Relaxed structures: Cd2Hg2STe3

In Cd2Hg2STe3, one S atom in 4 was replaced by Cl, As or Se. All runs used one cell of 32 atoms, in which the atoms and the lattice relaxed.

Cd2Hg2STe3 (R3m), relaxed in r2SCAN+D3(BJ)-ATM:
{"group": "R3m", "cell": {"a": 4.516, "c": 44.073}, "sites": [["Cd", "3a", 0, 0, 0.5019], ["Cd", "3a", 0, 0, 0.9943], ["Hg", "3a", 0, 0, 0.2557], ["Hg", "3a", 0, 0, 0.7476], ["S", "3a", 0, 0, 0.937], ["Te", "3a", 0, 0, 0.1915], ["Te", "3a", 0, 0, 0.4381], ["Te", "3a", 0, 0, 0.684]]}

Cd2Hg2STe3 (R3m), relaxed in HSE06:
{"group": "R3m", "cell": {"a": 4.54, "c": 44.193}, "sites": [["Cd", "3a", 0, 0, 0.0052], ["Cd", "3a", 0, 0, 0.4984], ["Hg", "3a", 0, 0, 0.252], ["Hg", "3a", 0, 0, 0.7451], ["S", "3a", 0, 0, 0.0628], ["Te", "3a", 0, 0, 0.3156], ["Te", "3a", 0, 0, 0.5621], ["Te", "3a", 0, 0, 0.8087]]}

Cd2Hg2STe3 (R3m), relaxed in HSE12s:
{"group": "R3m", "cell": {"a": 4.536, "c": 44.182}, "sites": [["Cd", "3a", 0, 0, 0.5016], ["Cd", "3a", 0, 0, 0.9947], ["Hg", "3a", 0, 0, 0.2549], ["Hg", "3a", 0, 0, 0.748], ["S", "3a", 0, 0, 0.9372], ["Te", "3a", 0, 0, 0.1913], ["Te", "3a", 0, 0, 0.4379], ["Te", "3a", 0, 0, 0.6844]]}

Cl substituting for S in Cd2Hg2STe3 (R3m), 1 in 4, relaxed in r2SCAN:
{"group": "R3m", "cell": {"a": 9.213, "c": 44.014}, "sites": [["Cd", "3a", 0, 0, 0.5048], ["Cd", "3a", 0, 0, 0.9994], ["Cd", "9b", 0.0021, 0.5011, 0.504], ["Cd", "9b", 0.0047, 0.5024, 0.9977], ["Cl", "3a", 0, 0, 0.5625], ["Hg", "3a", 0, 0, 0.2427], ["Hg", "3a", 0, 0, 0.7507], ["Hg", "9b", 0.1678, 0.3357, 0.0853], ["Hg", "9b", 0.1978, 0.3955, 0.58], ["S", "9b", 0.167, 0.334, 0.8954], ["Te", "3a", 0, 0, 0.0636], ["Te", "3a", 0, 0, 0.3082], ["Te", "3a", 0, 0, 0.8153], ["Te", "9b", 0.0002, 0.5001, 0.3099], ["Te", "9b", 0.0005, 0.5003, 0.0622], ["Te", "9b", 0.167, 0.334, 0.1498]]}

Cl substituting for S in Cd2Hg2STe3 (R3m), 1 in 4, relaxed in PBEsol:
{"group": "R3m", "cell": {"a": 9.11, "c": 43.641}, "sites": [["Cd", "3a", 0, 0, 0.5048], ["Cd", "3a", 0, 0, 0.9992], ["Cd", "9b", 0.0018, 0.5009, 0.5041], ["Cd", "9b", 0.0043, 0.5021, 0.9979], ["Cl", "3a", 0, 0, 0.5627], ["Hg", "3a", 0, 0, 0.2431], ["Hg", "3a", 0, 0, 0.7509], ["Hg", "9b", 0.1677, 0.3354, 0.0852], ["Hg", "9b", 0.1961, 0.3923, 0.5798], ["S", "9b", 0.1678, 0.3355, 0.8955], ["Te", "3a", 0, 0, 0.0633], ["Te", "3a", 0, 0, 0.3083], ["Te", "3a", 0, 0, 0.8153], ["Te", "9b", 0.0003, 0.5002, 0.0622], ["Te", "9b", 0.0006, 0.5003, 0.3098], ["Te", "9b", 0.1669, 0.3338, 0.1497]]}

Cl substituting for S in Cd2Hg2STe3 (R3m), 1 in 4, relaxed in r2SCAN+D3(BJ)-ATM:
{"group": "R3m", "cell": {"a": 9.165, "c": 43.782}, "sites": [["Cd", "3a", 0, 0, 0.5052], ["Cd", "3a", 0, 0, 0.9993], ["Cd", "9b", 0.0022, 0.5011, 0.504], ["Cd", "9b", 0.005, 0.5025, 0.9976], ["Cl", "3a", 0, 0, 0.5632], ["Hg", "3a", 0, 0, 0.2423], ["Hg", "3a", 0, 0, 0.7506], ["Hg", "9b", 0.1679, 0.3357, 0.0853], ["Hg", "9b", 0.1963, 0.3927, 0.5797], ["S", "9b", 0.1676, 0.3351, 0.8955], ["Te", "3a", 0, 0, 0.0636], ["Te", "3a", 0, 0, 0.308], ["Te", "3a", 0, 0, 0.8152], ["Te", "9b", 0.0005, 0.5003, 0.3098], ["Te", "9b", 0.0007, 0.5004, 0.0622], ["Te", "9b", 0.1672, 0.3344, 0.15]]}

Cl substituting for S in Cd2Hg2STe3 (R3m), 1 in 4, relaxed in HSE06:
{"group": "R3m", "cell": {"a": 9.216, "c": 44.109}, "sites": [["Cd", "3a", 0, 0, 0.5039], ["Cd", "3a", 0, 0, 0.9996], ["Cd", "9b", 0.0028, 0.5014, 0.5041], ["Cd", "9b", 0.0052, 0.5026, 0.9979], ["Cl", "3a", 0, 0, 0.5614], ["Hg", "3a", 0, 0, 0.2428], ["Hg", "3a", 0, 0, 0.7505], ["Hg", "9b", 0.1676, 0.3352, 0.0851], ["Hg", "9b", 0.1988, 0.3975, 0.5806], ["S", "9b", 0.0022, 0.5011, 0.5621], ["Te", "3a", 0, 0, 0.0636], ["Te", "3a", 0, 0, 0.3083], ["Te", "3a", 0, 0, 0.8149], ["Te", "9b", 0.0002, 0.5001, 0.31], ["Te", "9b", 0.0003, 0.5002, 0.8161], ["Te", "9b", 0.0006, 0.5003, 0.0624]]}

As substituting for S in Cd2Hg2STe3 (R3m), 1 in 4, relaxed in r2SCAN:
{"group": "R3m", "cell": {"a": 9.073, "c": 44.418}, "sites": [["As", "3a", 0, 0, 0.5593], ["Cd", "3a", 0, 0, 0.5005], ["Cd", "3a", 0, 0, 0.9976], ["Cd", "9b", 0.0002, 0.5001, 0.5078], ["Cd", "9b", 0.1673, 0.3346, 0.3314], ["Hg", "3a", 0, 0, 0.2442], ["Hg", "3a", 0, 0, 0.754], ["Hg", "9b", 0.0014, 0.5007, 0.7521], ["Hg", "9b", 0.0182, 0.5091, 0.2434], ["S", "9b", 0.1667, 0.3335, 0.8977], ["Te", "3a", 0, 0, 0.0613], ["Te", "3a", 0, 0, 0.3092], ["Te", "3a", 0, 0, 0.8172], ["Te", "9b", 0.007, 0.5035, 0.8152], ["Te", "9b", 0.1671, 0.3342, 0.6423], ["Te", "9b", 0.1674, 0.3348, 0.3956]]}

As substituting for S in Cd2Hg2STe3 (R3m), 1 in 4, relaxed in PBEsol:
{"group": "R3m", "cell": {"a": 8.978, "c": 44.037}, "sites": [["As", "3a", 0, 0, 0.4398], ["Cd", "3a", 0, 0, 0.002], ["Cd", "3a", 0, 0, 0.4985], ["Cd", "9b", 0.0016, 0.5008, 0.0019], ["Cd", "9b", 0.1667, 0.3334, 0.8257], ["Hg", "3a", 0, 0, 0.2463], ["Hg", "3a", 0, 0, 0.7558], ["Hg", "9b", 0.1672, 0.3344, 0.5812], ["Hg", "9b", 0.1734, 0.3467, 0.0901], ["S", "9b", 0.1669, 0.3337, 0.7691], ["Te", "3a", 0, 0, 0.1831], ["Te", "3a", 0, 0, 0.6909], ["Te", "3a", 0, 0, 0.9385], ["Te", "9b", 0.0012, 0.5006, 0.9378], ["Te", "9b", 0.0014, 0.5007, 0.6912], ["Te", "9b", 0.1697, 0.3394, 0.5181]]}

As substituting for S in Cd2Hg2STe3 (R3m), 1 in 4, relaxed in r2SCAN+D3(BJ)-ATM:
{"group": "R3m", "cell": {"a": 9.028, "c": 44.215}, "sites": [["As", "3a", 0, 0, 0.9408], ["Cd", "3a", 0, 0, 0.5026], ["Cd", "3a", 0, 0, 0.9997], ["Cd", "9b", 0.0015, 0.5007, 0.5019], ["Cd", "9b", 0.1668, 0.3335, 0.3254], ["Hg", "3a", 0, 0, 0.2558], ["Hg", "3a", 0, 0, 0.7459], ["Hg", "9b", 0.1675, 0.335, 0.0813], ["Hg", "9b", 0.1756, 0.3512, 0.5901], ["S", "9b", 0.1668, 0.3336, 0.2687], ["Te", "3a", 0, 0, 0.1907], ["Te", "3a", 0, 0, 0.4389], ["Te", "3a", 0, 0, 0.6827], ["Te", "9b", 0.0007, 0.5003, 0.1912], ["Te", "9b", 0.0016, 0.5008, 0.4377], ["Te", "9b", 0.1704, 0.3408, 0.0181]]}

As substituting for S in Cd2Hg2STe3 (R3m), 1 in 4, relaxed in HSE06:
{"group": "R3m", "cell": {"a": 9.054, "c": 44.606}, "sites": [["As", "3a", 0, 0, 0.0599], ["Cd", "3a", 0, 0, 0.0016], ["Cd", "3a", 0, 0, 0.4982], ["Cd", "9b", 0.0002, 0.5001, 0.0075], ["Cd", "9b", 0.1672, 0.3343, 0.8315], ["Hg", "3a", 0, 0, 0.2536], ["Hg", "3a", 0, 0, 0.7442], ["Hg", "9b", 0.0011, 0.5005, 0.2522], ["Hg", "9b", 0.0169, 0.5085, 0.744], ["S", "9b", 0.1671, 0.3341, 0.3972], ["Te", "3a", 0, 0, 0.3164], ["Te", "3a", 0, 0, 0.5616], ["Te", "3a", 0, 0, 0.8089], ["Te", "9b", 0.006, 0.503, 0.3149], ["Te", "9b", 0.1672, 0.3343, 0.8956], ["Te", "9b", 0.1674, 0.3349, 0.1423]]}

Se substituting for S in Cd2Hg2STe3 (R3m), 1 in 4, relaxed in r2SCAN:
{"group": "R3m", "cell": {"a": 9.099, "c": 44.367}, "sites": [["Cd", "3a", 0, 0, 0.5038], ["Cd", "3a", 0, 0, 0.9989], ["Cd", "9b", 0.0006, 0.5003, 0.5056], ["Cd", "9b", 0.1672, 0.3344, 0.3314], ["Hg", "3a", 0, 0, 0.2451], ["Hg", "3a", 0, 0, 0.7522], ["Hg", "9b", 0.1667, 0.3335, 0.0855], ["Hg", "9b", 0.1712, 0.3425, 0.5781], ["S", "9b", 0.1667, 0.3334, 0.8961], ["Se", "3a", 0, 0, 0.5632], ["Te", "3a", 0, 0, 0.0623], ["Te", "3a", 0, 0, 0.309], ["Te", "3a", 0, 0, 0.8158], ["Te", "9b", 0, 0.5, 0.0619], ["Te", "9b", 0.0018, 0.5009, 0.8156], ["Te", "9b", 0.1675, 0.335, 0.6424]]}

Se substituting for S in Cd2Hg2STe3 (R3m), 1 in 4, relaxed in PBEsol:
{"group": "R3m", "cell": {"a": 9.007, "c": 43.96}, "sites": [["Cd", "3a", 0, 0, 0.5038], ["Cd", "3a", 0, 0, 0.9989], ["Cd", "9b", 0.0007, 0.5003, 0.5056], ["Cd", "9b", 0.1671, 0.3342, 0.3315], ["Hg", "3a", 0, 0, 0.2449], ["Hg", "3a", 0, 0, 0.7521], ["Hg", "9b", 0.1667, 0.3335, 0.0854], ["Hg", "9b", 0.1714, 0.3427, 0.578], ["S", "9b", 0.1667, 0.3335, 0.8962], ["Se", "3a", 0, 0, 0.5633], ["Te", "3a", 0, 0, 0.0623], ["Te", "3a", 0, 0, 0.3089], ["Te", "3a", 0, 0, 0.8158], ["Te", "9b", 0.0001, 0.5001, 0.0619], ["Te", "9b", 0.0019, 0.5009, 0.8156], ["Te", "9b", 0.1675, 0.3349, 0.6424]]}

Se substituting for S in Cd2Hg2STe3 (R3m), 1 in 4, relaxed in r2SCAN+D3(BJ)-ATM:
{"group": "R3m", "cell": {"a": 9.054, "c": 44.162}, "sites": [["Cd", "3a", 0, 0, 0.0038], ["Cd", "3a", 0, 0, 0.4989], ["Cd", "9b", 0.0005, 0.5002, 0.0056], ["Cd", "9b", 0.1672, 0.3344, 0.8314], ["Hg", "3a", 0, 0, 0.2522], ["Hg", "3a", 0, 0, 0.745], ["Hg", "9b", 0.1668, 0.3336, 0.5855], ["Hg", "9b", 0.1713, 0.3427, 0.078], ["S", "9b", 0.1668, 0.3336, 0.3962], ["Se", "3a", 0, 0, 0.0634], ["Te", "3a", 0, 0, 0.3159], ["Te", "3a", 0, 0, 0.5623], ["Te", "3a", 0, 0, 0.8089], ["Te", "9b", 0.0018, 0.5009, 0.3156], ["Te", "9b", 0.1667, 0.3334, 0.8952], ["Te", "9b", 0.1675, 0.335, 0.1423]]}

Se substituting for S in Cd2Hg2STe3 (R3m), 1 in 4, relaxed in HSE06:
{"group": "R3m", "cell": {"a": 9.101, "c": 44.289}, "sites": [["Cd", "3a", 0, 0, 0.0009], ["Cd", "3a", 0, 0, 0.4967], ["Cd", "9b", 0.0012, 0.5006, 0.0017], ["Cd", "9b", 0.167, 0.334, 0.8282], ["Hg", "3a", 0, 0, 0.2483], ["Hg", "3a", 0, 0, 0.7542], ["Hg", "9b", 0.0086, 0.5043, 0.7546], ["Hg", "9b", 0.1667, 0.3334, 0.5815], ["S", "9b", 0.1668, 0.3337, 0.7706], ["Se", "3a", 0, 0, 0.4369], ["Te", "3a", 0, 0, 0.1845], ["Te", "3a", 0, 0, 0.6909], ["Te", "3a", 0, 0, 0.9376], ["Te", "9b", 0.0016, 0.5008, 0.6909], ["Te", "9b", 0.1667, 0.3335, 0.2712], ["Te", "9b", 0.1676, 0.3352, 0.518]]}

Se substituting for S in Cd2Hg2STe3 (R3m), 1 in 4, relaxed in HSE12s:
{"group": "R3m", "cell": {"a": 9.093, "c": 44.281}, "sites": [["Cd", "3a", 0, 0, 0.5033], ["Cd", "3a", 0, 0, 0.9991], ["Cd", "9b", 0.0007, 0.5003, 0.5052], ["Cd", "9b", 0.1672, 0.3344, 0.3317], ["Hg", "3a", 0, 0, 0.2458], ["Hg", "3a", 0, 0, 0.7518], ["Hg", "9b", 0.0001, 0.5, 0.7518], ["Hg", "9b", 0.1709, 0.3419, 0.5788], ["S", "9b", 0.0003, 0.5002, 0.5628], ["Se", "3a", 0, 0, 0.5631], ["Te", "3a", 0, 0, 0.0624], ["Te", "3a", 0, 0, 0.309], ["Te", "3a", 0, 0, 0.8155], ["Te", "9b", 0.0001, 0.5001, 0.0621], ["Te", "9b", 0.0019, 0.501, 0.8153], ["Te", "9b", 0.1675, 0.3349, 0.6424]]}
